AsSbSeTe2 (R3m)

This crystal was derived from BiSbSeTe2 (R3m; itself made from Sb2SeTe2 by substitution) by replacing Bi by As.

Method
Structure relaxed by PBE+D3(BJ) in the program VASP.

Computing times, on virtual CPUs of a shared server
Method | k-points | One run
PBE+D3(BJ) (VASP) | 11×11×11 | 3.3 min on 8 CPUs
One run is the wall time to compute the 5-atom cell from scratch, at fixed geometry with those k-points, plus any analysis of its bands, orbitals and charges, which differs between methods.

Structure
data_AsSbSeTe2
_symmetry_space_group_name_H-M 'R3m'
_symmetry_Int_Tables_number 160
_cell_length_a 4.069
_cell_length_b 4.069
_cell_length_c 28.769
_cell_angle_alpha 90
_cell_angle_beta 90
_cell_angle_gamma 120
loop_
_atom_site_label
_atom_site_fract_x
_atom_site_fract_y
_atom_site_fract_z
Se1 0 0 0.4959
Sb1 0 0 0.8916
Te1 0 0 0.7183
Te2 0 0 0.2881
As1 0 0 0.1061

Sb has 3 Se at 2.96 and 3 Te at 2.97 Å.

Properties
Formation energy (eV/atom): PBE+D3(BJ) gives −0.123
Volume per atom (Å³): PBE+D3(BJ) gives 27.50